Relaxed structures: B3P2N

In a sheet of B3P2N, every B atom was replaced by Al or Ga. Each began in the structure of B3P2N, and the atoms and the in-plane lattice relaxed within its symmetry.

A sheet of B3P2N, relaxed in PBEsol (VASP):
6
Lattice="5.1541 -0.0039 0 -2.5737 4.4655 0 0 0 13" pbc="T T F"
B 2.485 1.193 6.5
P -0.82 1.422 6.5
P 1.758 2.908 6.5
B -0.09 3.136 6.5
B -2.274 4.399 6.5
N -0.817 4.398 6.5

A sheet of B3P2N, relaxed in RPBE (GPAW):
6
Lattice="5.2007 -0.0039 0 -2.5969 4.5059 0 0 0 13" pbc="T T F"
B 2.508 1.204 6.5
P -0.827 1.435 6.5
P 1.774 2.934 6.5
B -0.091 3.165 6.5
B -2.294 4.439 6.5
N -0.825 4.438 6.5

A sheet of B3P2N, relaxed in r2SCAN (VASP):
6
Lattice="5.1547 -0.0039 0 -2.5739 4.466 0 0 0 13" pbc="T T F"
B 2.486 1.194 6.5
P -0.82 1.422 6.5
P 1.759 2.909 6.5
B -0.09 3.136 6.5
B -2.275 4.4 6.5
N -0.818 4.398 6.5

A sheet of B3P2N, relaxed in PBE (CP2K):
6
Lattice="5.1732 -0.0039 0 -2.5832 4.4821 0 0 0 13" pbc="T T F"
B 2.496 1.201 6.5
P -0.823 1.428 6.5
P 1.765 2.919 6.5
B -0.089 3.145 6.5
B -2.286 4.415 6.5
N -0.821 4.414 6.5

A sheet of Al3P2N, unstable to distortion according to a learned potential, relaxed in PBEsol (VASP):
6
Lattice="6.3015 -0.0048 0 -3.1466 5.4597 0 0 0 13" pbc="T T F"
Al 3.051 1.48 6.5
P -1.002 1.739 6.5
P 2.15 3.556 6.5
Al -0.098 3.813 6.5
Al -2.805 5.379 6.5
N -0.999 5.377 6.5

A sheet of Al3P2N, unstable to distortion according to a learned potential, relaxed in RPBE (GPAW):
6
Lattice="6.3749 -0.0048 0 -3.1833 5.5233 0 0 0 13" pbc="T T F"
Al 3.089 1.501 6.5
P -1.014 1.759 6.5
P 2.175 3.597 6.5
Al -0.097 3.854 6.5
Al -2.842 5.441 6.5
N -1.011 5.44 6.5

A sheet of Al3P2N, unstable to distortion according to a learned potential, relaxed in PBE (CP2K):
6
Lattice="6.3318 -0.0048 0 -3.1617 5.4859 0 0 0 13" pbc="T T F"
Al 3.067 1.489 6.5
P -1.007 1.747 6.5
P 2.16 3.573 6.5
Al -0.098 3.83 6.5
Al -2.82 5.404 6.5
N -1.004 5.403 6.5

A sheet of Ga3P2N, unstable to distortion according to a learned potential, relaxed in PBEsol (VASP):
6
Lattice="6.2991 -0.0048 0 -3.1454 5.4576 0 0 0 13" pbc="T T F"
Ga 3.068 1.511 6.5
P -1.002 1.738 6.5
P 2.149 3.554 6.5
Ga -0.08 3.78 6.5
Ga -2.84 5.376 6.5
N -0.999 5.375 6.5

A sheet of Ga3P2N, unstable to distortion according to a learned potential, relaxed in RPBE (GPAW):
6
Lattice="6.4867 -0.0049 0 -3.2391 5.6201 0 0 0 13" pbc="T T F"
Ga 3.166 1.567 6.5
P -1.032 1.79 6.5
P 2.213 3.66 6.5
Ga -0.076 3.882 6.5
Ga -2.937 5.537 6.5
N -1.029 5.535 6.5

A sheet of Ga3P2N, unstable to distortion according to a learned potential, relaxed in r2SCAN (VASP):
6
Lattice="6.3093 -0.0048 0 -3.1505 5.4664 0 0 0 13" pbc="T T F"
Ga 3.075 1.517 6.5
P -1.003 1.741 6.5
P 2.153 3.56 6.5
Ga -0.078 3.783 6.5
Ga -2.848 5.385 6.5
N -1.001 5.384 6.5

A sheet of Ga3P2N, unstable to distortion according to a learned potential, relaxed in PBE (CP2K):
6
Lattice="6.3863 -0.0048 0 -3.189 5.5331 0 0 0 13" pbc="T T F"
Ga 3.114 1.538 6.5
P -1.016 1.762 6.5
P 2.179 3.603 6.5
Ga -0.078 3.827 6.5
N -1.013 5.449 6.5
Ga -2.886 5.451 6.5
